Relaxed structures: CaIrS2O

Hydrostatic pressure was applied to CaIrS2O. The atoms and the lattice relaxed at each pressure.

CaIrS2O (Cmcm), relaxed in r2SCAN (VASP):
{"group": "Cmcm", "cell": {"a": 3.603, "b": 11.3, "c": 8.013}, "sites": [["Ca", "4c", 0, 0.2003, 0.25], ["Ir", "4b", 0, 0.5, 0], ["O", "4c", 0, 0.4239, 0.75], ["S", "8f", 0, 0.1231, 0.5712]]}

CaIrS2O (Cmcm), relaxed in PBEsol (Quantum ESPRESSO):
{"group": "Cmcm", "cell": {"a": 3.593, "b": 11.078, "c": 7.924}, "sites": [["Ca", "4c", 0, 0.2005, 0.25], ["Ir", "4b", 0, 0.5, 0], ["O", "4c", 0, 0.4232, 0.75], ["S", "8f", 0, 0.1237, 0.5719]]}

CaIrS2O (Cmcm), at 2.5 GPa, relaxed in r2SCAN (VASP):
{"group": "Cmcm", "cell": {"a": 3.589, "b": 11.121, "c": 7.964}, "sites": [["Ca", "4c", 0, 0.2029, 0.25], ["Ir", "4b", 0, 0.5, 0], ["O", "4c", 0, 0.4232, 0.75], ["S", "8f", 0, 0.1246, 0.5714]]}

CaIrS2O (Cmcm), at 2.5 GPa, relaxed in PBE (VASP):
{"group": "Cmcm", "cell": {"a": 3.614, "b": 11.167, "c": 7.999}, "sites": [["Ca", "4c", 0, 0.2013, 0.75], ["Ir", "4b", 0, 0.5, 0], ["O", "4c", 0, 0.4227, 0.25], ["S", "8f", 0, 0.124, 0.0713]]}

CaIrS2O (Cmcm), at 5 GPa, relaxed in r2SCAN (VASP):
{"group": "Cmcm", "cell": {"a": 3.576, "b": 10.963, "c": 7.923}, "sites": [["Ca", "4c", 0, 0.205, 0.75], ["Ir", "4b", 0, 0.5, 0], ["O", "4c", 0, 0.4227, 0.25], ["S", "8f", 0, 0.126, 0.0715]]}

CaIrS2O (Cmcm), at 5 GPa, relaxed in PBE (VASP):
{"group": "Cmcm", "cell": {"a": 3.6, "b": 10.987, "c": 7.953}, "sites": [["Ca", "4c", 0, 0.2039, 0.25], ["Ir", "4b", 0, 0.5, 0], ["O", "4c", 0, 0.4221, 0.75], ["S", "8f", 0, 0.1256, 0.5714]]}

CaIrS2O (Cmcm), at 7.5 GPa, relaxed in r2SCAN (VASP):
{"group": "Cmcm", "cell": {"a": 3.564, "b": 10.819, "c": 7.888}, "sites": [["Ca", "4c", 0, 0.2068, 0.25], ["Ir", "4b", 0, 0.5, 0], ["O", "4c", 0, 0.4224, 0.75], ["S", "8f", 0, 0.1273, 0.5716]]}

CaIrS2O (Cmcm), at 7.5 GPa, relaxed in PBE (VASP):
{"group": "Cmcm", "cell": {"a": 3.587, "b": 10.827, "c": 7.914}, "sites": [["Ca", "4c", 0, 0.206, 0.75], ["Ir", "4b", 0, 0.5, 0], ["O", "4c", 0, 0.4217, 0.25], ["S", "8f", 0, 0.127, 0.0715]]}

CaIrS2O (Cmcm), at 10 GPa, relaxed in r2SCAN (VASP):
{"group": "Cmcm", "cell": {"a": 3.554, "b": 10.69, "c": 7.856}, "sites": [["Ca", "4c", 0, 0.2081, 0.75], ["Ir", "4b", 0, 0.5, 0], ["O", "4c", 0, 0.4221, 0.25], ["S", "8f", 0, 0.1284, 0.0718]]}

CaIrS2O (Cmcm), at 10 GPa, relaxed in PBE (VASP):
{"group": "Cmcm", "cell": {"a": 3.576, "b": 10.683, "c": 7.88}, "sites": [["Ca", "4c", 0, 0.2076, 0.75], ["Ir", "4b", 0, 0.5, 0], ["O", "4c", 0, 0.4214, 0.25], ["S", "8f", 0, 0.1283, 0.0716]]}

CaIrS2O (Cmcm), at 10 GPa, relaxed in PBEsol (Quantum ESPRESSO):
{"group": "Cmcm", "cell": {"a": 3.547, "b": 10.438, "c": 7.781}, "sites": [["Ca", "4c", 0, 0.2088, 0.75], ["Ir", "4b", 0, 0.5, 0], ["O", "4c", 0, 0.4213, 0.25], ["S", "8f", 0, 0.1297, 0.072]]}
